Orthorhombic TlNbO4 from first principles

This crystal was derived from GaNbO4 (Cmmm; itself made from TiO2 by substitution) by replacing Ga by Tl.

Method
VASP relaxed the cell in PBEsol, with PBE PAW potentials (O, Nb_sv, Tl_d), a 520 eV cutoff, Gaussian smearing of 0.02 eV. That geometry also served for G0W0@LDA (ABINIT) and mBJ (VASP). A copy was also relaxed with the machine-learned potential MACE-MPA-0.

A machine-learned potential finds that this structure, once disturbed, distorts and gains at least 18 meV per atom. The G0W0@LDA k-mesh misses a band edge, which was reached by a step of 0.22 eV along the PBEsol bands. Spin-orbit coupling is left out of the properties listed below, though the crystal holds Tl. A review of the runs doubts the band gap from G0W0@LDA (ABINIT), as the step to a band edge, which was taken from another method's bands, may not hold here.

Properties
Property | Method and value
Band gap (eV) | PBEsol gives 1.36, G0W0@LDA gives 2.27, mBJ gives 2.40
Formation energy (eV/atom) | PBEsol gives −1.881, MACE-MPA-0 gives −1.872
Volume per atom (Å³) | PBEsol gives 13.16, MACE-MPA-0 gives 13.89
Bulk modulus (GPa) | PBEsol gives 155, MACE-MPA-0 gives 131
Harmonic-mean electron mass (m_e) | PBEsol gives 0.316, mBJ gives 0.425
Harmonic-mean hole mass (m_e) | PBEsol gives 2.14

In PBEsol the gap is direct; the valence edge is mainly O p; the conduction edge is mainly Nb d and Tl s.

Stability
At 0 K, PBEsol finds it unstable, with imaginary vibration at the zone centre (down to 92i cm⁻¹).

Structure
The crystal is orthorhombic (Cmmm). Its primitive cell in POSCAR format:
TlNbO4
1.0
3.6063 -3.4642 0
3.6063 3.4642 0
0 0 3.1611
O Tl Nb
4 1 1
Direct
0.2824 0.7176 0.5
0.8263 0.8263 0
0.1737 0.1737 0
0.7176 0.2824 0.5
0.5 0.5 0
0 0 0.5

Nb has 6 O at 1.96 to 2.02 Å; Tl has 6 O at 2.18 to 2.35 Å.

Computing times, on virtual CPUs of a shared server
Method | k-points | One run
PBEsol (VASP) | 6×6×9 | not given
mBJ (VASP) | 6×6×9 | not given
HSE06 (VASP) | 3×3×5 | not given
G0W0@LDA (ABINIT) | 3×3×4 | 21 min on 8 CPUs
MACE-MPA-0 | n/a | under 1 s on 1 CPU
One run is the wall time to compute the 6-atom cell from scratch, at fixed geometry with those k-points, plus any analysis of its bands, orbitals and charges, which differs between methods.